Relaxed structures: Ge4SSe3

In a sheet of Ge4SSe3, a fraction x of the Se atoms was replaced by Te. Every composition used one cell of 16 atoms with 6 of these sites, and the atoms and the in-plane lattice relaxed.

A sheet of Ge4STeSe2, relaxed in PBEsol (GPAW):
16
Lattice="0 8.2289 0 -7.9118 0 0 0 0 15.7436" pbc="T T F"
Se -5.939 0.923 6.508
Se -1.973 0.923 6.508
Ge -3.956 2.706 6.628
Ge 0 2.694 6.687
S -5.924 5.074 6.688
S -1.987 5.074 6.688
Ge -3.956 6.698 6.733
Ge 0 6.697 6.68
Ge -6.015 0.7 8.997
Ge -1.897 0.7 8.997
Ge -5.851 4.82 9.038
Ge -2.061 4.82 9.038
Se -3.956 2.984 9.123
Se 0 7.105 9.157
Te 0 2.941 9.411
Te -3.956 7.068 9.445

A sheet of Ge4STe2Se, relaxed in PBEsol (GPAW):
16
Lattice="0 8.2347 0 -8.0533 0 0 0 0 15.784" pbc="T T F"
Te -6.043 0.88 6.329
Te -2.01 0.88 6.329
Ge -4.027 2.85 6.636
Ge 0 2.844 6.71
S -6.034 5.068 6.759
S -2.019 5.068 6.759
Ge -4.027 6.684 6.808
Ge 0 6.669 6.77
Ge -6.137 0.677 9.02
Ge -1.917 0.677 9.02
Se -4.027 2.966 9.141
Ge -5.939 4.801 9.104
Ge -2.115 4.801 9.104
Se 0 7.114 9.234
Te 0 2.92 9.43
Te -4.027 7.075 9.5

A sheet of Ge8S2Te5Se, relaxed in PBEsol (GPAW):
16
Lattice="0 8.3566 0 -8.0915 0 0 0 0 15.8311" pbc="T T F"
Te -6.069 0.871 6.33
Se -2.023 0.97 6.547
Ge -3.94 2.776 6.675
Ge -0.106 2.776 6.675
S -2.023 5.123 6.726
S -6.069 5.172 6.738
Ge -8.056 6.745 6.75
Ge -4.081 6.745 6.75
Ge -6.069 0.748 9.014
Ge -2.023 0.754 9.038
Ge -6.069 4.932 9.089
Ge -2.023 4.943 9.072
Te -8.084 2.983 9.384
Te -4.053 2.983 9.384
Te -4.045 7.185 9.433
Te -0.001 7.185 9.433

A sheet of Ge4STe3, relaxed in PBEsol (GPAW):
16
Lattice="0 8.348 0 -8.1491 0 0 0 0 15.8513" pbc="T T F"
Te -6.112 0.885 6.359
Te -2.037 0.885 6.359
Ge -4.075 2.841 6.677
Ge 0 2.841 6.677
S -6.112 5.147 6.761
S -2.037 5.147 6.761
Ge -4.075 6.733 6.791
Ge 0 6.733 6.791
Ge -6.112 0.737 9.046
Ge -2.037 0.737 9.046
Ge -6.112 4.925 9.107
Ge -2.037 4.925 9.107
Te -4.075 2.968 9.388
Te 0 2.968 9.388
Te -4.075 7.175 9.471
Te 0 7.175 9.471
